In5N4As (I-4m2)

In5N4As was built from Al5N4P (I-4m2; itself made from AlN by substitution) by replacing P by As, then replacing Al by In.

We optimised the atoms and lattice with plane-wave r2SCAN, keeping the symmetry. For comparison we relaxed it with the hybrid HSE06 and PBEsol.

Computing times, on virtual CPUs of a shared AMD EPYC server
Method | k-points | One run
r2SCAN | 9×9×9 | 1.9 min on 1 CPU
PBEsol | 9×9×9 | 82 s on 1 CPU
r2SCAN (second run) | 9×9×9 | 93 s on 1 CPU
HSE06 | 9×9×9 | 90 s on 16 CPUs
HSE12s | 9×9×9 | 78 s on 16 CPUs
One run is the wall time to compute the 10-atom cell from scratch, at fixed geometry with those k-points, plus any analysis of its bands, orbitals and charges, which differs between methods.

The hardness isn't simulated, but is estimated as 0.151 times the shear modulus, by Teter's empirical rule. In tests on known covalent crystals, that was typically within 20% of the measured hardness, and at times 50% off. It leaves out the hardening of real samples by alloying, dopants and other defects. HSE06 tends to make a metal's bands too wide and its moments too large, so a GGA is often nearer to measurement. The density of states is a broadened average over interpolated bands, and can be 20% or more from the value at the Fermi level itself.

Property | r2SCAN | HSE06 | PBEsol
Formation energy (eV/atom) | −0.032 | 0.122 | 0.073
Volume per atom (Å³) | 17.72 | 17.58 | 17.58
Bulk modulus (GPa) | n/a | n/a | 111
Vickers hardness estimate (GPa) | n/a | n/a | 4.9
Density of states at E_F (states/eV per atom) | 0.12 | 0.09 | 0.15
Shear modulus (GPa) | n/a | n/a | 33

It has no band gap in r2SCAN. It has none in HSE06 or HSE12s either.

At 0 K, r2SCAN finds no imaginary vibration at the zone centre.

The crystal is tetragonal (I-4m2). Its primitive cell in fractional coordinates:
a, b, c = 3.686, 3.686, 13.301 Å; α, β, γ = 97.96°, 82.04°, 90°
N 0.3643 0.1357 0.2714
N 0.1357 0.3643 0.7286
N 0.5452 0.9548 0.9096
N 0.9548 0.5452 0.0904
In 0.9101 0.0899 0.1798
In 0.3187 0.6813 0.3626
In 0.6813 0.3187 0.6374
In 0.0899 0.9101 0.8202
In 0.5 0.5 0
As 0.75 0.75 0.5